Relaxed structures: Sr2Pd3ZnSi4

In Sr2Pd3ZnSi4, one Pd atom in 9 (4-fold site) was replaced by Ni or Cu. All runs used one cell of 30 atoms, in which the atoms and the lattice relaxed.

Sr2Pd3ZnSi4 (C222), relaxed in r2SCAN:
{"group": "C222", "cell": {"a": 6.033, "b": 6.038, "c": 10.183}, "sites": [["Pd", "2a", 0, 0, 0], ["Pd", "4k", 0.25, 0.25, 0.6203], ["Si", "2c", 0, 0.5, 0.5], ["Si", "2d", 0, 0, 0.5], ["Si", "4k", 0.25, 0.25, 0.8674], ["Sr", "4k", 0.25, 0.25, 0.2506], ["Zn", "2b", 0, 0.5, 0]]}

Sr2Pd3ZnSi4 (C222), relaxed in PBEsol:
{"group": "C222", "cell": {"a": 5.984, "b": 5.992, "c": 10.098}, "sites": [["Pd", "2a", 0, 0, 0], ["Pd", "4k", 0.25, 0.25, 0.6213], ["Si", "2c", 0, 0.5, 0.5], ["Si", "2d", 0, 0, 0.5], ["Si", "4k", 0.25, 0.25, 0.8666], ["Sr", "4k", 0.25, 0.25, 0.2508], ["Zn", "2b", 0, 0.5, 0]]}

Sr2Pd3ZnSi4 (C222), relaxed in HSE06:
{"group": "C222", "cell": {"a": 6.036, "b": 6.042, "c": 10.173}, "sites": [["Pd", "2a", 0, 0, 0], ["Pd", "4k", 0.25, 0.25, 0.6189], ["Si", "2c", 0, 0.5, 0.5], ["Si", "2d", 0, 0, 0.5], ["Si", "4k", 0.25, 0.25, 0.8662], ["Sr", "4k", 0.25, 0.25, 0.2512], ["Zn", "2b", 0, 0.5, 0]]}

Sr2Pd3ZnSi4 (C222), relaxed in HISS:
{"group": "C222", "cell": {"a": 6.02, "b": 6.024, "c": 10.16}, "sites": [["Pd", "2a", 0, 0, 0], ["Pd", "4k", 0.25, 0.25, 0.6189], ["Si", "2c", 0, 0.5, 0.5], ["Si", "2d", 0, 0, 0.5], ["Si", "4k", 0.25, 0.25, 0.867], ["Sr", "4k", 0.25, 0.25, 0.2512], ["Zn", "2b", 0, 0.5, 0]]}

Ni substituting for Pd (4-fold site) in Sr2Pd3ZnSi4 (C222), 1 in 9, relaxed in r2SCAN:
{"group": "C222", "cell": {"a": 6.009, "b": 18.06, "c": 10.156}, "sites": [["Ni", "2a", 0, 0, 0], ["Pd", "4g", 0, 0.3376, 0], ["Pd", "4k", 0.25, 0.25, 0.3751], ["Pd", "8l", 0.2488, 0.0839, 0.6202], ["Si", "2c", 0, 0.5, 0.5], ["Si", "2d", 0, 0, 0.5], ["Si", "4h", 0, 0.1682, 0.5], ["Si", "4h", 0, 0.3318, 0.5], ["Si", "4k", 0.25, 0.25, 0.1276], ["Si", "8l", 0.2359, 0.0783, 0.8701], ["Sr", "4k", 0.25, 0.25, 0.7536], ["Sr", "8l", 0.2472, 0.4164, 0.2507], ["Zn", "2b", 0, 0.5, 0], ["Zn", "4g", 0, 0.1645, 0]]}

Ni substituting for Pd (4-fold site) in Sr2Pd3ZnSi4 (C222), 1 in 9, relaxed in PBEsol:
{"group": "C222", "cell": {"a": 5.963, "b": 17.925, "c": 10.065}, "sites": [["Ni", "2a", 0, 0, 0], ["Pd", "4g", 0, 0.3371, 0], ["Pd", "4k", 0.25, 0.25, 0.3754], ["Pd", "8l", 0.249, 0.0836, 0.6219], ["Si", "2c", 0, 0.5, 0.5], ["Si", "2d", 0, 0, 0.5], ["Si", "4h", 0, 0.1675, 0.5], ["Si", "4h", 0, 0.3325, 0.5], ["Si", "4k", 0.25, 0.25, 0.1295], ["Si", "8l", 0.2367, 0.0787, 0.8694], ["Sr", "4k", 0.25, 0.25, 0.7525], ["Sr", "8l", 0.2477, 0.4165, 0.2503], ["Zn", "2b", 0, 0.5, 0], ["Zn", "4g", 0, 0.165, 0]]}

Ni substituting for Pd (4-fold site) in Sr2Pd3ZnSi4 (C222), 1 in 9, relaxed in HSE06:
{"group": "C222", "cell": {"a": 6.016, "b": 18.088, "c": 10.13}, "sites": [["Ni", "2a", 0, 0, 0], ["Pd", "4g", 0, 0.3379, 0], ["Pd", "4k", 0.25, 0.25, 0.3746], ["Pd", "8l", 0.2484, 0.0843, 0.6181], ["Si", "2c", 0, 0.5, 0.5], ["Si", "2d", 0, 0, 0.5], ["Si", "4h", 0, 0.1691, 0.5], ["Si", "4h", 0, 0.331, 0.5], ["Si", "4k", 0.25, 0.25, 0.127], ["Si", "8l", 0.2338, 0.0775, 0.8686], ["Sr", "4k", 0.25, 0.25, 0.7539], ["Sr", "8l", 0.2464, 0.4162, 0.2518], ["Zn", "2b", 0, 0.5, 0], ["Zn", "4g", 0, 0.1639, 0]]}

Ni substituting for Pd (4-fold site) in Sr2Pd3ZnSi4 (C222), 1 in 9, relaxed in HISS:
{"group": "C222", "cell": {"a": 5.983, "b": 18.088, "c": 10.105}, "sites": [["Ni", "2a", 0, 0, 0], ["Pd", "4g", 0, 0.3407, 0], ["Pd", "4k", 0.25, 0.25, 0.3662], ["Pd", "8l", 0.2474, 0.0861, 0.6146], ["Si", "2c", 0, 0.5, 0.5], ["Si", "2d", 0, 0, 0.5], ["Si", "4h", 0, 0.1733, 0.5], ["Si", "4h", 0, 0.3271, 0.5], ["Si", "4k", 0.25, 0.25, 0.119], ["Si", "8l", 0.2302, 0.0755, 0.8667], ["Sr", "4k", 0.25, 0.25, 0.7594], ["Sr", "8l", 0.2447, 0.4159, 0.2539], ["Zn", "2b", 0, 0.5, 0], ["Zn", "4g", 0, 0.1603, 0]]}

Cu substituting for Pd (4-fold site) in Sr2Pd3ZnSi4 (C222), 1 in 9, relaxed in r2SCAN:
{"group": "C222", "cell": {"a": 6.021, "b": 18.053, "c": 10.195}, "sites": [["Cu", "2a", 0, 0, 0], ["Pd", "4g", 0, 0.3348, 0], ["Pd", "4k", 0.25, 0.25, 0.3768], ["Pd", "8l", 0.25, 0.4162, 0.6195], ["Si", "2c", 0, 0.5, 0.5], ["Si", "2d", 0, 0, 0.5], ["Si", "4h", 0, 0.1678, 0.5], ["Si", "4h", 0, 0.332, 0.5], ["Si", "4k", 0.25, 0.25, 0.13], ["Si", "8l", 0.248, 0.0825, 0.8664], ["Sr", "4k", 0.25, 0.25, 0.7516], ["Sr", "8l", 0.2491, 0.0829, 0.2499], ["Zn", "2b", 0, 0.5, 0], ["Zn", "4g", 0, 0.1652, 0]]}

Cu substituting for Pd (4-fold site) in Sr2Pd3ZnSi4 (C222), 1 in 9, relaxed in PBEsol:
{"group": "C222", "cell": {"a": 5.974, "b": 17.915, "c": 10.107}, "sites": [["Cu", "2a", 0, 0, 0], ["Pd", "4g", 0, 0.3345, 0], ["Pd", "4k", 0.25, 0.25, 0.3767], ["Pd", "8l", 0.25, 0.4164, 0.621], ["Si", "2c", 0, 0.5, 0.5], ["Si", "2d", 0, 0, 0.5], ["Si", "4h", 0, 0.1672, 0.5], ["Si", "4h", 0, 0.3326, 0.5], ["Si", "4k", 0.25, 0.25, 0.1317], ["Si", "8l", 0.2479, 0.0826, 0.8661], ["Sr", "4k", 0.25, 0.25, 0.7508], ["Sr", "8l", 0.249, 0.0828, 0.2496], ["Zn", "2b", 0, 0.5, 0], ["Zn", "4g", 0, 0.1658, 0]]}

Cu substituting for Pd (4-fold site) in Sr2Pd3ZnSi4 (C222), 1 in 9, relaxed in HSE06:
{"group": "C222", "cell": {"a": 6.023, "b": 18.082, "c": 10.196}, "sites": [["Cu", "2a", 0, 0, 0], ["Pd", "4g", 0, 0.3344, 0], ["Pd", "4k", 0.25, 0.25, 0.3768], ["Pd", "8l", 0.2496, 0.4158, 0.6169], ["Si", "2c", 0, 0.5, 0.5], ["Si", "2d", 0, 0, 0.5], ["Si", "4h", 0, 0.1686, 0.5], ["Si", "4h", 0, 0.3311, 0.5], ["Si", "4k", 0.25, 0.25, 0.1301], ["Si", "8l", 0.2482, 0.4165, 0.8633], ["Sr", "4k", 0.25, 0.25, 0.7516], ["Sr", "8l", 0.248, 0.0827, 0.251], ["Zn", "2b", 0, 0.5, 0], ["Zn", "4g", 0, 0.1642, 0]]}

Cu substituting for Pd (4-fold site) in Sr2Pd3ZnSi4 (C222), 1 in 9, relaxed in HISS:
{"group": "C222", "cell": {"a": 6.005, "b": 18.029, "c": 10.181}, "sites": [["Cu", "2a", 0, 0, 0], ["Pd", "4g", 0, 0.3352, 0], ["Pd", "4k", 0.25, 0.25, 0.3745], ["Pd", "8l", 0.2495, 0.4152, 0.6158], ["Si", "2c", 0, 0.5, 0.5], ["Si", "2d", 0, 0, 0.5], ["Si", "4h", 0, 0.1699, 0.5], ["Si", "4h", 0, 0.3298, 0.5], ["Si", "4k", 0.25, 0.25, 0.1275], ["Si", "8l", 0.2483, 0.4168, 0.8632], ["Sr", "4k", 0.25, 0.25, 0.753], ["Sr", "8l", 0.248, 0.0827, 0.2515], ["Zn", "2b", 0, 0.5, 0], ["Zn", "4g", 0, 0.1631, 0]]}
